Relaxed structures: Rh

Superlattices of Rh and Cu were built with (111) interfaces. Each has n planes of Rh and then n of Cu, and n was varied. Each stands free: its atoms and lattice relaxed, so the two kinds of layer share one in-plane lattice. The two pure crystals are given unstrained, in the same structure.

CuRh (R-3m), 1 + 1 superlattice, relaxed in PBEsol (VASP):
{"group": "R-3m", "cell": {"a": 2.637, "c": 12.592}, "sites": [["Cu", "3a", 0, 0, 0], ["Rh", "3b", 0, 0, 0.5]]}

CuRh (R-3m), 1 + 1 superlattice, relaxed in PBE (GPAW):
{"group": "R-3m", "cell": {"a": 2.681, "c": 12.846}, "sites": [["Cu", "3a", 0, 0, 0], ["Rh", "3b", 0, 0, 0.5]]}

CuRh (R-3m), 2 + 2 superlattice, relaxed in PBEsol (VASP):
{"group": "R-3m", "cell": {"a": 2.634, "c": 25.218}, "sites": [["Cu", "6c", 0, 0, 0.1273], ["Rh", "6c", 0, 0, 0.3764]]}

CuRh (P-3m1), 3 + 3 superlattice, relaxed in PBEsol (VASP):
{"group": "P-3m1", "cell": {"a": 2.638, "c": 12.565}, "sites": [["Cu", "1b", 0, 0, 0.5], ["Cu", "2d", "1/3", "2/3", 0.6579], ["Rh", "1a", 0, 0, 0], ["Rh", "2d", "1/3", "2/3", 0.1735]]}
